Orthorhombic RuCoPtSi6 from first principles

RuCoPtSi6 was built from RuCoNiSi6 (I4mm; itself made from CoSi2 by substitution) by replacing Ni by Pd, then replacing Pd by Pt, then rearranging the Pt and Ru atoms into a pattern of space group Cmmm.

Method
Structure relaxed by PBE in the program VASP. Relaxed separately: the machine-learned potential MACE-MPA-0.

Computing times, on virtual CPUs of a shared server
Method | k-points | One run
PBE (VASP) | 6×6×6 | 2.8 min on 8 CPUs
MACE-MPA-0 | n/a | under 1 s on 1 CPU
One run is the wall time to compute the 18-atom cell from scratch, at fixed geometry with those k-points, plus any analysis of its bands, orbitals and charges, which differs between methods.

The density of states is a broadened average over interpolated bands, and can be 20% or more from the value at the Fermi level itself. The properties listed below are for a state with no moment on Co. The k-mesh alone can make changes of about 3% in the density of states, so its trend here is hardly resolved.

Structure
{"space_group": "Cmmm (No. 65)", "abc_angstrom": [5.466, 17.663, 5.492], "angles": [90, 90, 90], "sites": [["Si", "8m", 0.25, 0.25, 0.2413], ["Si", "16r", 0.2549, 0.0741, 0.2455], ["Co", "2a", 0, 0, 0], ["Co", "2c", 0, 0.5, 0.5], ["Pt", "4j", 0, 0.1612, 0.5], ["Ru", "4i", 0, 0.3371, 0]]}

Stability
At 0 K, MACE-MPA-0 finds no imaginary vibration in a supercell of 72 atoms.

Properties
Property | PBE | MACE-MPA-0
Formation energy (eV/atom) | −0.401 | −0.410
Volume per atom (Å³) | 14.73 | 14.79
Bulk modulus (GPa) | n/a | 150
Density of states within 0.4 eV of E_F (states/eV per atom) | 0.37 | n/a

It has no band gap in PBE, and the states at the Fermi level are mainly Ru d, Si p and Co d.